Relaxed structures: V2Mo2Al3

One point defect at a time was put into V2Mo2Al3: Mo-on-Al antisite (14-fold site); V vacancy; Mo vacancy. The perfect cell has 28 atoms. Its lattice was held, and the atoms relaxed.

A neutral Mo-on-Al antisite (14-fold site) in V2Mo2Al3 (R-3m), 28-atom cell, relaxed in r2SCAN (doubtful: the result may have an error that comes from the set-up or the analysis):
{"group": "R-3m", "cell": {"a": 8.681, "c": 18.604}, "sites": [["Al", "6c", 0, 0, 0.1452], ["Al", "9e", 0, 0.5, 0], ["Al", "18h", 0.0013, 0.5007, 0.1442], ["Mo", "3a", 0, 0, 0], ["Mo", "6c", 0, 0, 0.4238], ["Mo", "18h", 0.0024, 0.5012, 0.4261], ["V", "6c", 0, 0, 0.2884], ["V", "18h", 0.0069, 0.5035, 0.7139]]}

A neutral Mo-on-Al antisite (14-fold site) in V2Mo2Al3 (R-3m), 28-atom cell, relaxed in PBEsol (doubtful: the result may have an error that comes from the set-up or the analysis):
{"group": "R-3m", "cell": {"a": 8.665, "c": 18.398}, "sites": [["Al", "6c", 0, 0, 0.1452], ["Al", "9e", 0, 0.5, 0], ["Al", "18h", 0.001, 0.5005, 0.1446], ["Mo", "3a", 0, 0, 0], ["Mo", "6c", 0, 0, 0.4237], ["Mo", "18h", 0.0022, 0.5011, 0.426], ["V", "6c", 0, 0, 0.2889], ["V", "18h", 0.0064, 0.5032, 0.7128]]}

A neutral V vacancy in V2Mo2Al3 (R-3m), 28-atom cell, relaxed in r2SCAN:
{"group": "R3m", "cell": {"a": 8.681, "c": 18.604}, "sites": [["Al", "3a", 0, 0, 0.141], ["Al", "3a", 0, 0, 0.8482], ["Al", "3a", 0, 0, 0.9972], ["Al", "9b", 0.006, 0.503, 0.1457], ["Al", "9b", 0.168, 0.336, 0.3347], ["Al", "9b", 0.1691, 0.3382, 0.1917], ["Mo", "3a", 0, 0, 0.4244], ["Mo", "3a", 0, 0, 0.5906], ["Mo", "9b", 0.0007, 0.5003, 0.5737], ["Mo", "9b", 0.0141, 0.507, 0.42], ["V", "3a", 0, 0, 0.2864], ["V", "9b", 0.0031, 0.5016, 0.716], ["V", "9b", 0.17, 0.34, 0.6179]]}

A neutral V vacancy in V2Mo2Al3 (R-3m), 28-atom cell, relaxed in PBEsol:
{"group": "R3m", "cell": {"a": 8.665, "c": 18.398}, "sites": [["Al", "3a", 0, 0, 0.1411], ["Al", "3a", 0, 0, 0.8464], ["Al", "3a", 0, 0, 0.9965], ["Al", "9b", 0.0058, 0.5029, 0.1458], ["Al", "9b", 0.1681, 0.3363, 0.335], ["Al", "9b", 0.1693, 0.3386, 0.1917], ["Mo", "3a", 0, 0, 0.4247], ["Mo", "3a", 0, 0, 0.5934], ["Mo", "9b", 0.001, 0.5005, 0.5734], ["Mo", "9b", 0.0127, 0.5063, 0.4199], ["V", "3a", 0, 0, 0.2866], ["V", "9b", 0.003, 0.5015, 0.7151], ["V", "9b", 0.1701, 0.3401, 0.6187]]}

A neutral Mo vacancy in V2Mo2Al3 (R-3m), 28-atom cell, relaxed in r2SCAN (doubtful: the result may have an error that comes from the set-up or the analysis):
{"group": "R3m", "cell": {"a": 8.681, "c": 18.604}, "sites": [["Al", "3a", 0, 0, 0], ["Al", "3a", 0, 0, 0.1467], ["Al", "3a", 0, 0, 0.8575], ["Al", "9b", 0.0032, 0.5016, 0.001], ["Al", "9b", 0.1706, 0.3412, 0.4758], ["Al", "9b", 0.1728, 0.3456, 0.1902], ["Mo", "3a", 0, 0, 0.4267], ["Mo", "9b", 0.1671, 0.3343, 0.7545], ["Mo", "9b", 0.1674, 0.3348, 0.9092], ["V", "3a", 0, 0, 0.2873], ["V", "3a", 0, 0, 0.7169], ["V", "9b", 0.0104, 0.5052, 0.284], ["V", "9b", 0.1671, 0.3341, 0.0482]]}

A neutral Mo vacancy in V2Mo2Al3 (R-3m), 28-atom cell, relaxed in PBEsol (doubtful: the result may have an error that comes from the set-up or the analysis):
{"group": "R3m", "cell": {"a": 8.665, "c": 18.398}, "sites": [["Al", "3a", 0, 0, 0.0002], ["Al", "3a", 0, 0, 0.1473], ["Al", "3a", 0, 0, 0.8575], ["Al", "9b", 0.0035, 0.5018, 0.0009], ["Al", "9b", 0.1709, 0.3418, 0.4759], ["Al", "9b", 0.1742, 0.3485, 0.1903], ["Mo", "3a", 0, 0, 0.4271], ["Mo", "9b", 0.1673, 0.3345, 0.7543], ["Mo", "9b", 0.168, 0.3359, 0.9089], ["V", "3a", 0, 0, 0.2883], ["V", "3a", 0, 0, 0.7161], ["V", "9b", 0.009, 0.5045, 0.2849], ["V", "9b", 0.1668, 0.3337, 0.0474]]}
